InNbSi2 (P21)

This crystal was derived from GaNbSi2 (P21; itself made from RuGe by substitution) by replacing Ga by In.

Structure relaxed by PBEsol in the program VASP. Relaxed separately: the machine-learned potential PET-MAD-S 1.6.

Computing times, on virtual CPUs of a shared server
Method | k-points | One run
PBEsol (VASP) | 7×7×7 | 5.4 min on 1 CPU
PET-MAD-S 1.6 | n/a | under 1 s on 1 CPU
One run is the wall time to compute the 8-atom cell from scratch, at fixed geometry with those k-points, plus any analysis of its bands, orbitals and charges, which differs between methods.

An atom moved by 1.2 Å as the cell relaxed, so its bonds may not be those that it was built with. The cell's proportions changed by 24% as it relaxed. The density of states is a broadened average over interpolated bands, and can be 20% or more from the value at the Fermi level itself.

Monoclinic, P21 (No. 4), with a = 5.029 Å, b = 4.931 Å, c = 5.943 Å, β = 101.9°
Si 2a (0.362, 0.152, 0.363), 2a (0.240, 0.354, 0.729)
In 2a (0.240, 0.640, 0.129)
Nb 2a (0.847, 0.354, 0.362)

Formation energy (eV/atom): PBEsol gives −0.082, PET-MAD-S 1.6 gives 0.006
Volume per atom (Å³): PBEsol gives 18.02, PET-MAD-S 1.6 gives 18.63
Bulk modulus (GPa): PET-MAD-S 1.6 gives 95
Density of states at E_F (states/eV per atom): PBEsol gives 0.33

It has no band gap in PBEsol.

At 0 K, PET-MAD-S 1.6 finds it unstable, with imaginary vibration in a supercell of 64 atoms (down to 25i cm⁻¹).